Crystal record: Rb2Mn2Nb4O13 (C2/m)

The starting structure is that of K2Fe2Nb4O13 (C2/m), with Fe replaced by Mn, and K replaced by Rb.

Method
VASP relaxed the atoms and the lattice in PBE+U, with PBE PAW potentials (O, Mn_pv, Rb_sv, Nb_pv), a 520 eV cutoff, Gaussian smearing of 0.05 eV, U = 3.9 eV on Mn d and 6×6×3 k-points along the computed cell's own vectors. r2SCAN was run once at that geometry, with no U, from the same starting spins. The spins are collinear and spin–orbit coupling is left out, so no moment has an orbital part. An atom's moment is the part within a sphere round it, so the atoms' moments needn't add up to the cell's. In a test, such moments on V to Ni lay typically 0.2 to 0.4 μB from measured ordered moments. In a test, a search of spin orders like the one below ended with antiparallel spins for three in four known antiferromagnets, and with parallel ones for seven in eight ferromagnets.

Computing times, on virtual CPUs of a shared Intel Xeon server
Method | k-points | Work | Runs | Total CPU time
PBE+U (VASP) | 6×6×3 | 1 cell of 21 atoms, relaxed | 3 | 3 h
r2SCAN (VASP) | 6×6×3 | 1 cell of 21 atoms, fixed geometry | 1 | 97 min
A total includes any relaxation, mostly from another method's geometry, and further runs for band edges, spin states, other properties or references, whose cells and meshes can differ.

The PBE+U formation energy is against the pure elements, each relaxed by the same method but with no U on Mn. It includes the fitted corrections of Wang et al. (2021) that the Materials Project uses: −0.687 eV for each O and −1.668 eV for each Mn. In a test on known compounds, such values lay typically 0.05 eV per atom from measured enthalpies, and over 0.18 in one case of ten. It doesn't show whether the crystal is stable against other compounds.

Structure
The crystal is monoclinic (C2/m). Its 21-atom cell in fractional coordinates:
a, b, c = 3.954, 8.777, 9.716 Å; α, β, γ = 100.48°, 90°, 103.02°
O 0.62 0.24 0.6107
O 0.38 0.76 0.3893
O 0 0 0.5
O 0.7021 0.4043 0.9389
O 0.2979 0.5957 0.0611
O 0.159 0.3179 0.4235
O 0.841 0.6821 0.5765
O 0.0743 0.1485 0.8034
O 0.7792 0.5584 0.2649
O 0.2208 0.4416 0.7351
O 0.9257 0.8515 0.1966
O 0.1351 0.2702 0.1045
O 0.8649 0.7298 0.8955
Mn 0.7655 0.531 0.7217
Mn 0.2345 0.469 0.2783
Rb 0.5475 0.095 0.2451
Rb 0.4525 0.905 0.7549
Nb 0.8323 0.6647 0.0667
Nb 0.8846 0.7691 0.4168
Nb 0.1677 0.3353 0.9333
Nb 0.1154 0.2309 0.5832

Spin moments in μB, in the same order of atoms:
PBE+U: 0.02 0.02 0.00 0.02 0.02 0.01 0.01 0.00 0.03 0.03 0.00 0.01 0.01 4.60 4.60 0.00 0.00 0.03 0.05 0.03 0.05
r2SCAN: 0.03 0.03 0.00 0.02 0.02 0.01 0.01 0.00 0.05 0.05 0.00 0.02 0.02 4.51 4.51 0.00 0.00 0.04 0.06 0.04 0.06

Results
Property | Method and value
Net spin moment of the 21-atom cell | PBE+U gives 10.00 μB, r2SCAN gives 10.00 μB
Formation energy | PBE+U gives −2.787 eV/atom
Volume | PBE+U gives 15.37 Å³ per atom

In PBE+U the state given has parallel spins, and a gap at the computed k-points. Its spins started with sizes of 5 μB on Mn and 0.6 μB on Nb. The crystal was first relaxed from a start with parallel spins, and one other pattern of signs was then tried at that geometry. The first state is the one given. The other had antiparallel spins that cancel, and lay within 1 meV per atom of Mn of it, above or below. So small a difference leaves the true order open. The relaxation kept the symmetry of the atoms and their starting spins. Any distortions of under 0.02 Å were then averaged out.